Trigonal Ti2Si2MoC5 from first principles

The starting structure is that of SiC (F-43m), with 1/5 of the Si replaced by Mo and 2/5 of the Si replaced by Ti in one ordered arrangement.

Quantum ESPRESSO relaxed the cell in PBE, with GBRV 1.5 ultrasoft PBE pseudopotentials, cutoffs of 40 Ry for the orbitals and 320 Ry for the density, and Gaussian smearing of 0.1 eV. A copy was also relaxed with the machine-learned potential PET-MAD-S 1.6.

Computing times, on virtual CPUs of a shared server
Method | k-points | One run
PBE (Quantum ESPRESSO) | 11×11×11 | 8.4 min on 8 CPUs
PET-MAD-S 1.6 | n/a | under 1 s on 1 CPU
One run is the wall time to compute the 10-atom cell from scratch, at fixed geometry with those k-points, plus any analysis of its bands, orbitals and charges, which differs between methods.

The density of states is a broadened average over interpolated bands, and can be 20% or more from the value at the Fermi level itself. The formation energy's elemental references include diamond-cubic C. The k-mesh alone can make changes of about 3% in the density of states, so its trend here is hardly resolved.

The crystal is trigonal (R3m). Its primitive cell in fractional coordinates:
a, b, c = 3.188, 3.188, 13.802 Å; α, β, γ = 96.63°, 96.63°, 60°
C 0.9974 0.9974 0.9921
C 0.594 0.594 0.782
C 0.1996 0.1996 0.5988
C 0.8054 0.8054 0.4161
C 0.4013 0.4013 0.2039
Si 0.5482 0.5482 0.6445
Si 0.1533 0.1533 0.4598
Ti 0.9474 0.9474 0.8423
Ti 0.3493 0.3493 0.048
Mo 0.7542 0.7542 0.2626

Property | Method and value
Formation energy (eV/atom) | PBE gives −0.022, PET-MAD-S 1.6 gives −0.127
Volume per atom (Å³) | PBE gives 12.04, PET-MAD-S 1.6 gives 11.95
Bulk modulus (GPa) | PET-MAD-S 1.6 gives 191
Density of states at E_F (states/eV per atom) | PBE gives 0.36

It has no band gap in PBE, and the states at the Fermi level are mainly Mo d and Ti d.

At 0 K, PET-MAD-S 1.6 finds no imaginary vibration in a supercell of 40 atoms.